Crystal record: K2ScSbTe4 (P2/m)

The starting structure is a calculated one from the Alexandria database (agm004833624).

Method
The geometry is from r2SCAN (our DFT code, 500 eV cutoff) under symmetry constraints. Single-point runs followed with the hybrid HSE06 (our DFT code). Values from PBEsol (our DFT code) follow a separate relaxation.

Computing times, on virtual CPUs of a shared AMD EPYC server
Method | k-points | One run
r2SCAN (our DFT code) | 4×6×3 | 58 s on 1 CPU
PBEsol (our DFT code) | 4×6×3 | 57 s on 1 CPU
r2SCAN+rVV10 (VASP) | 4×6×3 | not given
HLE17 (VASP) | 4×6×3 | not given
HISS (our DFT code) | 2×4×2 | 74 s on 1 CPU
HSE06 (our DFT code) | 2×4×2 | 63 s on 1 CPU
One run is the wall time to compute the 8-atom cell from scratch, at fixed geometry with those k-points, plus any analysis of its bands, orbitals and charges, which differs between methods.

Spin-orbit coupling is left out of the properties listed below, though the crystal holds Sb and Te.

Structure
data_K2ScSbTe4
_symmetry_space_group_name_H-M 'P2/m'
_symmetry_Int_Tables_number 10
_cell_length_a 7.675
_cell_length_b 4.39
_cell_length_c 8.516
_cell_angle_alpha 90
_cell_angle_beta 107.08
_cell_angle_gamma 90
loop_
_atom_site_label
_atom_site_fract_x
_atom_site_fract_y
_atom_site_fract_z
K1 0 0 0
K2 0.5 0.5 0
Sc1 0 0.5 0.5
Sb1 0.5 0 0.5
Te1 0.2244 0 0.6992
Te2 0.2543 0.5 0.2965

Properties
Property | Method and value
Band gap (eV) | r2SCAN gives 1.41, HSE06 gives 1.67, PBEsol gives 1.19
Formation energy (eV/atom) | r2SCAN gives −1.056, PBEsol gives −0.882
Volume per atom (Å³) | r2SCAN gives 34.28, PBEsol gives 33.07
Mean static permittivity | r2SCAN gives 24.7
Bulk modulus (GPa) | PBEsol gives 31
Harmonic-mean electron mass (m_e) | r2SCAN gives 0.240, PBEsol gives 0.202

In r2SCAN the gap is direct; the valence edge is mainly Te p. HLE17 in the program VASP disagrees on the harmonic-mean electron mass, giving 0.347 m_e.

Stability
At 0 K, r2SCAN finds no imaginary vibration at the zone centre.